Relaxed structures from a DFT study of 3C-SiC (F-43m) with P on 1.56% of the Si sites (7.6×10²⁰ cm⁻³); periodic array of neutral dopants, at the undoped r2SCAN lattice

They can include metastable forms, forms that only their symmetry keeps from distorting, and reference structures, such as a clean host or a free molecule. Many lattices were held, and may come from another functional.

A doped cell (64 C, 1 P and 63 Si atoms), relaxed in r2SCAN on the undoped crystal's lattice:
128
Lattice="0 8.7134 8.7134 8.7134 0 8.7134 8.7134 8.7134 0" pbc="T T T"
P 0 0 0
C 1.054 1.054 1.054
C 3.261 3.261 1.091
C 5.452 5.452 1.091
C 7.659 7.659 1.054
C 3.261 1.091 3.261
C 1.091 3.261 3.261
C 5.446 3.268 3.268
C 3.268 5.446 3.268
C 7.623 5.452 3.261
C 5.452 7.623 3.261
C 9.802 7.624 3.269
C 7.624 9.802 3.269
Si 4.357 4.357 4.357
Si 6.536 6.536 4.359
Si 10.894 6.533 4.36
Si 8.713 8.713 4.362
Si 6.533 10.894 4.36
Si 10.89 10.89 4.359
C 3.268 3.268 5.446
C 5.446 5.446 5.446
C 9.801 5.446 5.446
C 7.624 7.624 5.446
C 11.981 7.625 5.446
C 5.446 9.801 5.446
C 9.803 9.803 5.446
C 7.625 11.981 5.446
C 5.452 1.091 5.452
C 7.623 3.261 5.452
C 1.091 5.452 5.452
C 3.261 7.623 5.452
Si 6.536 4.359 6.536
Si 10.894 4.36 6.533
Si 4.359 6.536 6.536
Si 8.714 6.536 6.536
Si 13.067 6.533 6.533
Si 6.536 8.714 6.536
Si 10.89 8.713 6.536
Si 4.36 10.894 6.533
Si 8.713 10.89 6.536
Si 13.068 10.89 6.536
Si 6.533 13.067 6.533
Si 10.89 13.068 6.536
C 5.452 3.261 7.623
C 9.802 3.269 7.624
C 7.624 5.446 7.624
C 11.981 5.446 7.625
C 3.261 5.452 7.623
C 5.446 7.624 7.624
C 9.802 7.624 7.624
C 14.158 7.624 7.624
C 3.269 9.802 7.624
C 7.624 9.802 7.624
C 11.981 9.803 7.624
C 5.446 11.981 7.625
C 9.803 11.981 7.624
C 7.624 14.158 7.624
C 7.659 1.054 7.659
C 1.054 7.659 7.659
Si 8.713 4.362 8.713
Si 6.536 6.536 8.714
Si 10.89 6.536 8.713
Si 4.362 8.713 8.713
Si 8.713 8.713 8.713
Si 13.064 8.713 8.713
Si 6.536 10.89 8.713
Si 10.89 10.89 8.714
Si 15.243 10.897 8.731
Si 8.713 13.064 8.713
Si 13.07 13.07 8.716
Si 10.897 15.243 8.731
C 7.624 3.269 9.802
C 5.446 5.446 9.801
C 9.803 5.446 9.803
C 3.269 7.624 9.802
C 7.624 7.624 9.802
C 11.981 7.624 9.803
C 5.446 9.803 9.803
C 9.802 9.802 9.802
C 14.158 9.802 9.802
C 7.624 11.981 9.803
C 11.981 11.981 9.801
C 9.802 14.158 9.802
Si 6.533 4.36 10.894
Si 10.89 4.359 10.89
Si 4.36 6.533 10.894
Si 8.713 6.536 10.89
Si 13.068 6.536 10.89
Si 6.536 8.713 10.89
Si 10.89 8.714 10.89
Si 15.243 8.731 10.897
Si 4.359 10.89 10.89
Si 8.714 10.89 10.89
Si 13.067 10.894 10.894
Si 17.409 10.897 10.897
Si 6.536 13.068 10.89
Si 10.894 13.067 10.894
Si 8.731 15.243 10.897
Si 10.897 17.409 10.897
C 7.625 5.446 11.981
C 5.446 7.625 11.981
C 9.803 7.624 11.981
C 7.624 9.803 11.981
C 11.981 9.801 11.981
C 9.801 11.981 11.981
C 14.159 11.981 11.981
C 11.981 14.159 11.981
Si 6.533 6.533 13.067
Si 10.89 6.536 13.068
Si 8.713 8.713 13.064
Si 13.07 8.716 13.07
Si 6.536 10.89 13.068
Si 10.894 10.894 13.067
Si 8.716 13.07 13.07
Si 13.07 13.07 13.07
Si 17.424 13.07 13.07
Si 13.07 17.424 13.07
C 7.624 7.624 14.158
C 9.802 9.802 14.158
C 11.981 11.981 14.159
C 14.159 14.159 14.159
Si 10.897 8.731 15.243
Si 8.731 10.897 15.243
Si 17.409 15.243 15.243
Si 15.243 17.409 15.243
Si 10.897 10.897 17.409
Si 13.07 13.07 17.424
Si 15.243 15.243 17.409
